Relaxed structures: Ti2NiH2

In Ti2NiH2, every Ni atom was replaced by Fe or Co. Each began in the structure of Ti2NiH2, and the atoms and the lattice relaxed within its symmetry.

Ti2NiH2 (I4/mmm), relaxed in r2SCAN (our DFT code):
{"group": "I4/mmm", "cell": {"a": 2.956, "c": 10.993}, "sites": [["H", "4d", 0, 0.5, 0.25], ["Ni", "2a", 0, 0, 0], ["Ti", "4e", 0, 0, 0.3603]]}

Ti2NiH2 (I4/mmm), relaxed in PBEsol (our DFT code):
{"group": "I4/mmm", "cell": {"a": 2.919, "c": 11.048}, "sites": [["H", "4d", 0, 0.5, 0.25], ["Ni", "2a", 0, 0, 0], ["Ti", "4e", 0, 0, 0.3604]]}

Ti2NiH2 (I4/mmm), relaxed in rev-vdW-DF2 (VASP):
{"group": "I4/mmm", "cell": {"a": 2.946, "c": 11.066}, "sites": [["H", "4d", 0, 0.5, 0.25], ["Ni", "2a", 0, 0, 0], ["Ti", "4e", 0, 0, 0.3606]]}

Ti2NiH2 (I4/mmm), relaxed in MS-PBEl (VASP):
{"group": "I4/mmm", "cell": {"a": 2.969, "c": 10.999}, "sites": [["H", "4d", 0, 0.5, 0.25], ["Ni", "2a", 0, 0, 0], ["Ti", "4e", 0, 0, 0.3608]]}

Ti2NiH2 (I4/mmm), relaxed in HSE06 (our DFT code) (doubtful: it relaxed to a cell whose proportions differ from the given one's by over 8%):
{"group": "I4/mmm", "cell": {"a": 3.049, "c": 10.272}, "sites": [["H", "4d", 0, 0.5, 0.25], ["Ni", "2a", 0, 0, 0], ["Ti", "4e", 0, 0, 0.3584]]}

Ti2NiH2 (I4/mmm), relaxed in HISS (our DFT code) (doubtful: it relaxed to a cell whose proportions differ from the given one's by over 8%):
{"group": "I4/mmm", "cell": {"a": 3.052, "c": 10.143}, "sites": [["H", "4d", 0, 0.5, 0.25], ["Ni", "2a", 0, 0, 0], ["Ti", "4e", 0, 0, 0.3579]]}

Ti2FeH2 (I4/mmm), relaxed in PBEsol (our DFT code):
{"group": "I4/mmm", "cell": {"a": 2.89, "c": 10.981}, "sites": [["Fe", "2a", 0, 0, 0], ["H", "4d", 0, 0.5, 0.25], ["Ti", "4e", 0, 0, 0.3635]]}

Ti2FeH2 (I4/mmm), relaxed in MS-PBEl (VASP):
{"group": "I4/mmm", "cell": {"a": 2.919, "c": 11.087}, "sites": [["Fe", "2a", 0, 0, 0], ["H", "4d", 0, 0.5, 0.25], ["Ti", "4e", 0, 0, 0.3633]]}

Ti2FeH2 (I4/mmm), relaxed in HSE06 (our DFT code):
{"group": "I4/mmm", "cell": {"a": 2.897, "c": 11.009}, "sites": [["Fe", "2a", 0, 0, 0], ["H", "4d", 0, 0.5, 0.25], ["Ti", "4e", 0, 0, 0.3637]]}

Ti2FeH2 (I4/mmm), relaxed in HISS (our DFT code):
{"group": "I4/mmm", "cell": {"a": 2.892, "c": 10.959}, "sites": [["Fe", "2a", 0, 0, 0], ["H", "4d", 0, 0.5, 0.25], ["Ti", "4e", 0, 0, 0.3634]]}

Ti2CoH2 (I4/mmm), spin-polarized, relaxed in PBEsol (our DFT code):
{"group": "I4/mmm", "cell": {"a": 2.888, "c": 11.093}, "sites": [["Co", "2a", 0, 0, 0], ["H", "4d", 0, 0.5, 0.25], ["Ti", "4e", 0, 0, 0.3619]]}

Ti2CoH2 (I4/mmm), spin-polarized, relaxed in rev-vdW-DF2 (VASP):
{"group": "I4/mmm", "cell": {"a": 2.907, "c": 11.148}, "sites": [["Co", "2a", 0, 0, 0], ["H", "4d", 0, 0.5, 0.25], ["Ti", "4e", 0, 0, 0.362]]}

Ti2CoH2 (I4/mmm), spin-polarized, relaxed in MS-PBEl (VASP):
{"group": "I4/mmm", "cell": {"a": 2.977, "c": 10.935}, "sites": [["Co", "2a", 0, 0, 0], ["H", "4d", 0, 0.5, 0.25], ["Ti", "4e", 0, 0, 0.361]]}
